Relaxed structures: Cd5S4Te

In Cd5S4Te, one Te atom in 5 was replaced by Br, Sb or I. All runs used one cell of 50 atoms, in which the atoms and the lattice relaxed.

Cd5S4Te (I-4m2), relaxed in GAM (VASP):
{"group": "I-4m2", "cell": {"a": 4.358, "c": 30.565}, "sites": [["Cd", "2a", 0, 0, 0], ["Cd", "4e", 0, 0, 0.1898], ["Cd", "4e", 0, 0, 0.4057], ["S", "4f", 0, 0.5, 0.1417], ["S", "4f", 0, 0.5, 0.5472], ["Te", "2d", 0, 0.5, 0.75]]}

Cd5S4Te (I-4m2), relaxed in r2SCAN+D4 (our DFT code):
{"group": "I-4m2", "cell": {"a": 4.257, "c": 29.622}, "sites": [["Cd", "2a", 0, 0, 0], ["Cd", "4e", 0, 0, 0.1896], ["Cd", "4e", 0, 0, 0.4056], ["S", "4f", 0, 0.5, 0.1418], ["S", "4f", 0, 0.5, 0.5472], ["Te", "2d", 0, 0.5, 0.75]]}

Br substituting for Te in Cd5S4Te (I-4m2), 1 in 5, relaxed in r2SCAN (our DFT code):
{"group": "I-4", "cell": {"a": 9.496, "c": 30.205}, "sites": [["Br", "2c", 0, 0.5, 0.25], ["Cd", "2a", 0, 0, 0], ["Cd", "4e", 0, 0, 0.1905], ["Cd", "4e", 0, 0, 0.4057], ["Cd", "8g", 0.0919, 0.2971, 0.6907], ["Cd", "8g", 0.0993, 0.2998, 0.4999], ["Cd", "8g", 0.0994, 0.3004, 0.9052], ["Cd", "8g", 0.1004, 0.2984, 0.3137], ["Cd", "8g", 0.1012, 0.2987, 0.0936], ["S", "4f", 0, 0.5, 0.0476], ["S", "4f", 0, 0.5, 0.6431], ["S", "8g", 0.0971, 0.801, 0.1422], ["S", "8g", 0.0988, 0.7989, 0.9529], ["S", "8g", 0.1003, 0.7997, 0.5476], ["S", "8g", 0.103, 0.8002, 0.3577], ["Te", "8g", 0.1124, 0.8021, 0.7503]]}

Br substituting for Te in Cd5S4Te (I-4m2), 1 in 5, relaxed in PBEsol (our DFT code):
{"group": "I-4", "cell": {"a": 9.397, "c": 29.968}, "sites": [["Br", "2c", 0, 0.5, 0.25], ["Cd", "2a", 0, 0, 0], ["Cd", "4e", 0, 0, 0.1906], ["Cd", "4e", 0, 0, 0.4056], ["Cd", "8g", 0.0918, 0.2971, 0.6907], ["Cd", "8g", 0.0993, 0.2997, 0.4999], ["Cd", "8g", 0.0995, 0.3003, 0.905], ["Cd", "8g", 0.1001, 0.2988, 0.3135], ["Cd", "8g", 0.1012, 0.2988, 0.0937], ["S", "4f", 0, 0.5, 0.0475], ["S", "4f", 0, 0.5, 0.6431], ["S", "8g", 0.097, 0.8009, 0.1423], ["S", "8g", 0.0988, 0.799, 0.9529], ["S", "8g", 0.1003, 0.7998, 0.5477], ["S", "8g", 0.1031, 0.8002, 0.3576], ["Te", "8g", 0.1121, 0.802, 0.7504]]}

Br substituting for Te in Cd5S4Te (I-4m2), 1 in 5, relaxed in GAM (VASP):
{"group": "I-4", "cell": {"a": 9.706, "c": 30.949}, "sites": [["Br", "2c", 0, 0.5, 0.25], ["Cd", "2a", 0, 0, 0], ["Cd", "4e", 0, 0, 0.1903], ["Cd", "4e", 0, 0, 0.4062], ["Cd", "8g", 0.0941, 0.2974, 0.6904], ["Cd", "8g", 0.0989, 0.3007, 0.9056], ["Cd", "8g", 0.0998, 0.2999, 0.4999], ["Cd", "8g", 0.1007, 0.2993, 0.0935], ["Cd", "8g", 0.1023, 0.2955, 0.3139], ["S", "4f", 0, 0.5, 0.0473], ["S", "4f", 0, 0.5, 0.6428], ["S", "8g", 0.0979, 0.8006, 0.142], ["S", "8g", 0.0994, 0.7995, 0.9529], ["S", "8g", 0.1001, 0.7996, 0.5475], ["S", "8g", 0.1016, 0.7998, 0.358], ["Te", "8g", 0.1102, 0.802, 0.7502]]}

Br substituting for Te in Cd5S4Te (I-4m2), 1 in 5, relaxed in r2SCAN+D4 (our DFT code):
{"group": "I-4", "cell": {"a": 9.458, "c": 30.076}, "sites": [["Br", "2c", 0, 0.5, 0.25], ["Cd", "2a", 0, 0, 0], ["Cd", "4e", 0, 0, 0.1906], ["Cd", "4e", 0, 0, 0.4057], ["Cd", "8g", 0.0912, 0.2969, 0.6908], ["Cd", "8g", 0.0992, 0.2997, 0.4999], ["Cd", "8g", 0.0994, 0.3004, 0.9051], ["Cd", "8g", 0.0998, 0.2993, 0.3139], ["Cd", "8g", 0.1013, 0.2985, 0.0935], ["S", "4f", 0, 0.5, 0.0476], ["S", "4f", 0, 0.5, 0.6431], ["S", "8g", 0.097, 0.8011, 0.1421], ["S", "8g", 0.0986, 0.7988, 0.953], ["S", "8g", 0.1004, 0.7997, 0.5476], ["S", "8g", 0.1033, 0.8004, 0.3578], ["Te", "8g", 0.1133, 0.8023, 0.7503]]}

Br substituting for Te in Cd5S4Te (I-4m2), 1 in 5, relaxed in HSE06 (our DFT code):
{"group": "I-4", "cell": {"a": 9.516, "c": 30.225}, "sites": [["Br", "2c", 0, 0.5, 0.25], ["Cd", "2a", 0, 0, 0], ["Cd", "4e", 0, 0, 0.1904], ["Cd", "4e", 0, 0, 0.4057], ["Cd", "8g", 0.0931, 0.2975, 0.6905], ["Cd", "8g", 0.0993, 0.3005, 0.9052], ["Cd", "8g", 0.0996, 0.2997, 0.4999], ["Cd", "8g", 0.1009, 0.2992, 0.0937], ["Cd", "8g", 0.102, 0.2958, 0.3135], ["S", "4f", 0, 0.5, 0.0475], ["S", "4f", 0, 0.5, 0.6431], ["S", "8g", 0.0975, 0.8004, 0.1424], ["S", "8g", 0.0991, 0.7993, 0.9527], ["S", "8g", 0.1002, 0.7998, 0.5477], ["S", "8g", 0.102, 0.7998, 0.3575], ["Te", "8g", 0.1103, 0.8017, 0.7504]]}

Sb substituting for Te in Cd5S4Te (I-4m2), 1 in 5, relaxed in r2SCAN (our DFT code):
{"group": "I-4", "cell": {"a": 9.467, "c": 30.276}, "sites": [["Cd", "2a", 0, 0, 0], ["Cd", "4e", 0, 0, 0.1897], ["Cd", "4e", 0, 0, 0.4064], ["Cd", "8g", 0.0962, 0.3082, 0.311], ["Cd", "8g", 0.0986, 0.2981, 0.6896], ["Cd", "8g", 0.0993, 0.3007, 0.9057], ["Cd", "8g", 0.0998, 0.3007, 0.4996], ["Cd", "8g", 0.1006, 0.2987, 0.0945], ["S", "4f", 0, 0.5, 0.0479], ["S", "4f", 0, 0.5, 0.6423], ["S", "8g", 0.0999, 0.7994, 0.953], ["S", "8g", 0.0999, 0.7991, 0.547], ["S", "8g", 0.1003, 0.8016, 0.3587], ["S", "8g", 0.1003, 0.8018, 0.1415], ["Sb", "2c", 0, 0.5, 0.25], ["Te", "8g", 0.1044, 0.8007, 0.7498]]}

Sb substituting for Te in Cd5S4Te (I-4m2), 1 in 5, relaxed in PBEsol (our DFT code):
{"group": "I-4", "cell": {"a": 9.364, "c": 30.078}, "sites": [["Cd", "2a", 0, 0, 0], ["Cd", "4e", 0, 0, 0.1899], ["Cd", "4e", 0, 0, 0.4063], ["Cd", "8g", 0.0961, 0.3082, 0.3112], ["Cd", "8g", 0.0981, 0.2979, 0.6898], ["Cd", "8g", 0.0992, 0.3007, 0.9056], ["Cd", "8g", 0.0997, 0.3007, 0.4996], ["Cd", "8g", 0.1007, 0.2986, 0.0946], ["S", "4f", 0, 0.5, 0.0479], ["S", "4f", 0, 0.5, 0.6425], ["S", "8g", 0.0999, 0.7994, 0.953], ["S", "8g", 0.1, 0.799, 0.547], ["S", "8g", 0.1002, 0.8019, 0.1416], ["S", "8g", 0.1004, 0.8018, 0.3586], ["Sb", "2c", 0, 0.5, 0.25], ["Te", "8g", 0.1052, 0.8008, 0.7498]]}

Sb substituting for Te in Cd5S4Te (I-4m2), 1 in 5, relaxed in GAM (VASP):
{"group": "I-4", "cell": {"a": 9.679, "c": 30.995}, "sites": [["Cd", "2a", 0, 0, 0], ["Cd", "4e", 0, 0, 0.1892], ["Cd", "4e", 0, 0, 0.4064], ["Cd", "8g", 0.0964, 0.3075, 0.3109], ["Cd", "8g", 0.0986, 0.2985, 0.6892], ["Cd", "8g", 0.0996, 0.3002, 0.906], ["Cd", "8g", 0.0997, 0.3004, 0.4997], ["Cd", "8g", 0.1007, 0.2989, 0.0941], ["S", "4f", 0, 0.5, 0.0475], ["S", "4f", 0, 0.5, 0.6418], ["S", "8g", 0.0998, 0.7995, 0.9532], ["S", "8g", 0.1, 0.8014, 0.1411], ["S", "8g", 0.1001, 0.7995, 0.5469], ["S", "8g", 0.1006, 0.8015, 0.359], ["Sb", "2c", 0, 0.5, 0.25], ["Te", "8g", 0.103, 0.8003, 0.75]]}

Sb substituting for Te in Cd5S4Te (I-4m2), 1 in 5, relaxed in r2SCAN+D4 (our DFT code):
{"group": "I-4", "cell": {"a": 9.43, "c": 30.158}, "sites": [["Cd", "2a", 0, 0, 0], ["Cd", "4e", 0, 0, 0.1898], ["Cd", "4e", 0, 0, 0.4065], ["Cd", "8g", 0.0962, 0.3083, 0.3111], ["Cd", "8g", 0.0985, 0.298, 0.6896], ["Cd", "8g", 0.0992, 0.3008, 0.9057], ["Cd", "8g", 0.0997, 0.3007, 0.4996], ["Cd", "8g", 0.1006, 0.2986, 0.0945], ["S", "4f", 0, 0.5, 0.0479], ["S", "4f", 0, 0.5, 0.6423], ["S", "8g", 0.0999, 0.7994, 0.9531], ["S", "8g", 0.0999, 0.799, 0.5469], ["S", "8g", 0.1003, 0.8017, 0.3587], ["S", "8g", 0.1004, 0.8019, 0.1414], ["Sb", "2c", 0, 0.5, 0.25], ["Te", "8g", 0.1047, 0.8007, 0.7497]]}

Sb substituting for Te in Cd5S4Te (I-4m2), 1 in 5, relaxed in HSE06 (our DFT code):
{"group": "I-4", "cell": {"a": 9.477, "c": 30.337}, "sites": [["Cd", "2c", 0, 0.5, 0.25], ["Cd", "4f", 0, 0.5, 0.0601], ["Cd", "4f", 0, 0.5, 0.6561], ["Cd", "8g", 0.0965, 0.8075, 0.561], ["Cd", "8g", 0.0984, 0.7983, 0.9399], ["Cd", "8g", 0.0993, 0.8007, 0.1556], ["Cd", "8g", 0.0998, 0.8005, 0.7496], ["Cd", "8g", 0.1006, 0.7988, 0.3446], ["S", "4e", 0, 0, 0.1075], ["S", "4e", 0, 0, 0.2978], ["S", "8g", 0.0999, 0.2995, 0.203], ["S", "8g", 0.0999, 0.2992, 0.7971], ["S", "8g", 0.1003, 0.3018, 0.3917], ["S", "8g", 0.1005, 0.3016, 0.6084], ["Sb", "2b", 0, 0, 0.5], ["Te", "8g", 0.1044, 0.3008, 0.9999]]}

I substituting for Te in Cd5S4Te (I-4m2), 1 in 5, relaxed in r2SCAN (our DFT code):
{"group": "I-4", "cell": {"a": 9.538, "c": 30.157}, "sites": [["Cd", "2a", 0, 0, 0], ["Cd", "4e", 0, 0, 0.1902], ["Cd", "4e", 0, 0, 0.4067], ["Cd", "8g", 0.0954, 0.2988, 0.69], ["Cd", "8g", 0.0983, 0.3009, 0.9058], ["Cd", "8g", 0.0996, 0.2998, 0.4999], ["Cd", "8g", 0.1006, 0.2993, 0.0934], ["Cd", "8g", 0.1064, 0.287, 0.3157], ["I", "2c", 0, 0.5, 0.25], ["S", "4f", 0, 0.5, 0.0473], ["S", "4f", 0, 0.5, 0.6426], ["S", "8g", 0.0979, 0.8021, 0.1415], ["S", "8g", 0.0997, 0.7994, 0.9531], ["S", "8g", 0.1004, 0.7992, 0.5473], ["S", "8g", 0.1027, 0.8011, 0.3585], ["Te", "8g", 0.1062, 0.8007, 0.7502]]}

I substituting for Te in Cd5S4Te (I-4m2), 1 in 5, relaxed in PBEsol (our DFT code):
{"group": "I-4", "cell": {"a": 9.434, "c": 29.946}, "sites": [["Cd", "2a", 0, 0, 0], ["Cd", "4e", 0, 0, 0.1902], ["Cd", "4e", 0, 0, 0.4065], ["Cd", "8g", 0.095, 0.2986, 0.6901], ["Cd", "8g", 0.0985, 0.3009, 0.9056], ["Cd", "8g", 0.0997, 0.2997, 0.4999], ["Cd", "8g", 0.1007, 0.2994, 0.0935], ["Cd", "8g", 0.1059, 0.2879, 0.3153], ["I", "2c", 0, 0.5, 0.25], ["S", "4f", 0, 0.5, 0.0473], ["S", "4f", 0, 0.5, 0.6427], ["S", "8g", 0.0977, 0.8021, 0.1416], ["S", "8g", 0.0995, 0.7994, 0.953], ["S", "8g", 0.1003, 0.7993, 0.5474], ["S", "8g", 0.1029, 0.8011, 0.3584], ["Te", "8g", 0.1063, 0.8005, 0.7503]]}

I substituting for Te in Cd5S4Te (I-4m2), 1 in 5, relaxed in SOGGA11 (VASP):
{"group": "I-4", "cell": {"a": 9.835, "c": 31.346}, "sites": [["Cd", "2a", 0, 0, 0], ["Cd", "4e", 0, 0, 0.1907], ["Cd", "4e", 0, 0, 0.4065], ["Cd", "8g", 0.0977, 0.2998, 0.6904], ["Cd", "8g", 0.0981, 0.301, 0.9057], ["Cd", "8g", 0.0999, 0.3, 0.0939], ["Cd", "8g", 0.1001, 0.2997, 0.5], ["Cd", "8g", 0.1072, 0.2856, 0.3149], ["I", "2c", 0, 0.5, 0.25], ["S", "4f", 0, 0.5, 0.0474], ["S", "4f", 0, 0.5, 0.643], ["S", "8g", 0.0991, 0.8018, 0.1421], ["S", "8g", 0.1002, 0.7993, 0.5474], ["S", "8g", 0.1003, 0.8, 0.9527], ["S", "8g", 0.1016, 0.8009, 0.358], ["Te", "8g", 0.1039, 0.8005, 0.7499]]}

I substituting for Te in Cd5S4Te (I-4m2), 1 in 5, relaxed in GAM (VASP):
{"group": "I-4", "cell": {"a": 9.741, "c": 30.945}, "sites": [["Cd", "2a", 0, 0, 0], ["Cd", "4e", 0, 0, 0.1904], ["Cd", "4e", 0, 0, 0.4072], ["Cd", "8g", 0.0968, 0.2989, 0.6899], ["Cd", "8g", 0.0977, 0.3012, 0.9061], ["Cd", "8g", 0.1, 0.2999, 0.4999], ["Cd", "8g", 0.1001, 0.2996, 0.0934], ["Cd", "8g", 0.107, 0.2864, 0.3159], ["I", "2c", 0, 0.5, 0.25], ["S", "4f", 0, 0.5, 0.0472], ["S", "4f", 0, 0.5, 0.6424], ["S", "8g", 0.0986, 0.8022, 0.1414], ["S", "8g", 0.1002, 0.7998, 0.9531], ["S", "8g", 0.1003, 0.799, 0.5471], ["S", "8g", 0.1016, 0.8008, 0.3588], ["Te", "8g", 0.1057, 0.8008, 0.7499]]}

I substituting for Te in Cd5S4Te (I-4m2), 1 in 5, relaxed in r2SCAN+D4 (our DFT code):
{"group": "I-4", "cell": {"a": 9.502, "c": 30.02}, "sites": [["Cd", "2c", 0, 0.5, 0.25], ["Cd", "4f", 0, 0.5, 0.0599], ["Cd", "4f", 0, 0.5, 0.6567], ["Cd", "8g", 0.095, 0.7987, 0.94], ["Cd", "8g", 0.0983, 0.8009, 0.1558], ["Cd", "8g", 0.0995, 0.7997, 0.7499], ["Cd", "8g", 0.1008, 0.7992, 0.3433], ["Cd", "8g", 0.1061, 0.7874, 0.5657], ["I", "2b", 0, 0, 0.5], ["S", "4e", 0, 0, 0.1075], ["S", "4e", 0, 0, 0.2973], ["S", "8g", 0.0977, 0.3022, 0.3914], ["S", "8g", 0.0996, 0.2993, 0.2031], ["S", "8g", 0.1005, 0.2992, 0.7973], ["S", "8g", 0.103, 0.3011, 0.6085], ["Te", "8g", 0.1066, 0.3007, 0.0003]]}

I substituting for Te in Cd5S4Te (I-4m2), 1 in 5, relaxed in HSE06 (our DFT code):
{"group": "I-4", "cell": {"a": 9.548, "c": 30.214}, "sites": [["Cd", "2a", 0, 0, 0], ["Cd", "4e", 0, 0, 0.1903], ["Cd", "4e", 0, 0, 0.4066], ["Cd", "8g", 0.0958, 0.2989, 0.6902], ["Cd", "8g", 0.0982, 0.301, 0.9058], ["Cd", "8g", 0.0997, 0.2999, 0.4999], ["Cd", "8g", 0.1005, 0.2994, 0.0936], ["Cd", "8g", 0.1065, 0.287, 0.3155], ["I", "2c", 0, 0.5, 0.25], ["S", "4f", 0, 0.5, 0.0474], ["S", "4f", 0, 0.5, 0.6427], ["S", "8g", 0.0983, 0.8021, 0.1417], ["S", "8g", 0.0998, 0.7996, 0.953], ["S", "8g", 0.1004, 0.7993, 0.5474], ["S", "8g", 0.1024, 0.801, 0.3583], ["Te", "8g", 0.1059, 0.8008, 0.7502]]}
